YInSSe (R3m)

This crystal was derived from ScInSSe (R3m) by replacing Sc by Y.

Method
PBEsol: plane-wave DFT (Quantum ESPRESSO), gave the structure
HSE06: hybrid DFT (VASP), at the PBEsol geometry

Computing times, on virtual CPUs of a shared Intel Xeon server
Method | k-points | One run
PBEsol (Quantum ESPRESSO) | 11×11×11 | 1.8 min on 8 CPUs
r2SCAN (VASP) | 11×11×11 | not given
SCAN+rVV10 (VASP) | 11×11×11 | not given
HSE06 (VASP) | 6×6×6 | not given
HSEsol (VASP) | 6×6×6 | not given
One run is the wall time to compute the 4-atom cell from scratch, at fixed geometry with those k-points, plus any analysis of its bands, orbitals and charges, which differs between methods.

The formation energy's elemental references include the S8 molecule. A mobility here is the drift mobility that phonons alone allow, with no impurities, defects or alloy disorder; a Hall mobility can be 0.6 to 2 times that. It is from the Boltzmann equation at the PBEsol geometry, with bands fitted to a separate HSE06 run and spin–orbit coupling added. The phonons and couplings are PBEsol's, as the program for them takes no meta-GGA. The phonons are adjusted to match the speeds of sound and zone-centre vibrations of PBEsol (Quantum ESPRESSO), and PBEsol's permittivity is lowered by a rule tuned to measured ones. In tests with r2SCAN the mobility was 0.7 to 1.2 times the highest measured one for the purest crystals (Si, Ge, GaAs and InP). Across 33 crystals this ratio was typically 1.3, as it was with PBEsol, and between 0.8 and 5 in four cases out of five. A change of under about 10% can be numerical.

Properties
Band gap (eV): PBEsol gives 0.54, HSE06 gives 1.19
Formation energy (eV/atom): PBEsol gives −1.351
Volume per atom (Å³): PBEsol gives 26.07
Electron mobility at 300 K (mean over directions), in cm²/(V s): PBEsol gives 27.7

In PBEsol the gap is indirect; the valence edge is mainly Se p, S p and In s; the conduction edge is mainly Y d. The machine-learned potential MACE-MPA-0 disagrees on the volume per atom, giving 28.42 Å³.

Stability
At 0 K, PBEsol finds no imaginary vibration at the zone centre.

Structure
The crystal is trigonal (R3m). Its primitive cell in JSON:
{"lattice_angstrom": [[1.994, 3.4538, 0.0], [-1.994, 3.4538, 0.0], [0.0, -2.3025, 7.5723]], "species": ["S", "Y", "Se", "In"], "fractional": [[0.605, 0.605, 0.8149], [0.9995, 0.9995, 0.9984], [0.4088, 0.4088, 0.2265], [0.8329, 0.8329, 0.4988]]}